Crystal record: Zr2Nb4Mo2Si3Ge (C2)

This crystal was derived from ZrTa2MoSi2 (Fmm2; itself made from Ta2Si by substitution) by replacing 25% of the Si by Ge in an ordered pattern, then replacing Ta by Nb.

How was it computed?
We optimised the atoms and lattice with plane-wave r2SCAN in VASP, keeping the symmetry. For comparison we relaxed it with PBEsol (VASP), the machine-learned potential PET-OMAD-S and N12 (VASP).

Computing times, on virtual CPUs of a shared Intel Xeon server
Method | k-points | One run
r2SCAN (VASP) | 6×5×5 | not given
r2SCAN (GPAW) | 6×5×5 | 13 min on 8 CPUs
PBEsol (VASP) | 6×5×5 | not given
N12 (VASP) | 6×5×5 | not given
PET-OMAD-S | n/a | under 1 s on 1 CPU
One run is the wall time to compute the 12-atom cell from scratch, at fixed geometry with those k-points, plus any analysis of its bands, orbitals and charges, which differs between methods.

N12 is a nonseparable gradient functional of the Minnesota family, fitted to molecules and solids. The density of states is a broadened average over interpolated bands, and can be 20% or more from the value at the Fermi level itself.

Where are the atoms?
data_Zr2Nb4Mo2Si3Ge
_symmetry_space_group_name_H-M 'C2'
_symmetry_Int_Tables_number 5
_cell_length_a 8.821
_cell_length_b 8.782
_cell_length_c 5.166
_cell_angle_alpha 90
_cell_angle_beta 90.05
_cell_angle_gamma 90
loop_
_atom_site_label
_atom_site_fract_x
_atom_site_fract_y
_atom_site_fract_z
Ge1 0 0.0057 0.5
Si1 0 0.505 0
Si2 0 0.0064 0
Si3 0 0.5065 0.5
Zr1 0.248 0.4033 0.2495
Mo1 0.2541 0.076 0.2457
Nb1 0.0879 0.7516 0.2456
Nb2 0.0873 0.2572 0.7516

What does the calculation predict?
Property | r2SCAN | PBEsol | PET-OMAD-S | N12
Formation energy (eV/atom) | −0.532 | −0.548 | −0.552 | −0.671
Volume per atom (Å³) | 16.68 | 16.34 | 16.38 | 16.51
Bulk modulus (GPa) | n/a | n/a | 159 | n/a
Density of states within 0.4 eV of E_F (states/eV per atom) | 0.68 | 0.73 | n/a | 0.76

It has no band gap in r2SCAN, and the states at the Fermi level are mainly Nb d and Mo d.

What is known of its stability?
At 0 K, PET-OMAD-S finds no imaginary vibration in a supercell of 24 atoms.